Relaxed structures: CsNiCl3

The amount of Cu in CsNiCl3 was varied, by putting it in place of one Ni atom in cells of 40 and 20 atoms. In each cell the atoms and the lattice relaxed.

Cu substituting for Ni in CsNiCl3 (P63/mmc), 12.5% Cu, spin-polarized, relaxed in PBEsol:
{"group": "C2/m", "cell": {"a": 11.723, "b": 14.153, "c": 13.628, "beta": 114.88}, "sites": [["Cl", "4i", 0.2013, 0.5, 0.1481], ["Cl", "4i", 0.2227, 0, 0.1675], ["Cl", "8j", 0.0509, 0.249, 0.3486], ["Cl", "8j", 0.0849, 0.3851, 0.9233], ["Cl", "8j", 0.0897, 0.1125, 0.9309], ["Cl", "8j", 0.1612, 0.3632, 0.5743], ["Cl", "8j", 0.1619, 0.1354, 0.5751], ["Cs", "4i", 0.0441, 0.5, 0.3331], ["Cs", "4i", 0.0455, 0, 0.3319], ["Cs", "8j", 0.2117, 0.2494, 0.17], ["Cu", "2a", 0, 0, 0], ["Ni", "2b", 0, 0.5, 0], ["Ni", "4f", 0.25, 0.25, 0.5], ["Ni", "4h", 0, 0.2492, 0.5], ["Ni", "4i", 0.2464, 0.5, 0.992]]}

Cu substituting for Ni in CsNiCl3 (P63/mmc), 25% Cu, spin-polarized, relaxed in PBEsol:
{"group": "C2/m", "cell": {"a": 12.409, "b": 7.058, "c": 11.771, "beta": 91.42}, "sites": [["Cl", "4i", 0.1445, 0, 0.3727], ["Cl", "4i", 0.1734, 0, 0.8621], ["Cl", "8j", 0.0628, 0.2253, 0.1259], ["Cl", "8j", 0.0797, 0.2294, 0.623], ["Cs", "4i", 0.1648, 0.5, 0.379], ["Cs", "4i", 0.1782, 0.5, 0.8728], ["Cu", "2a", 0, 0, 0], ["Ni", "2c", 0, 0, 0.5], ["Ni", "4i", 0.0132, 0, 0.7502]]}
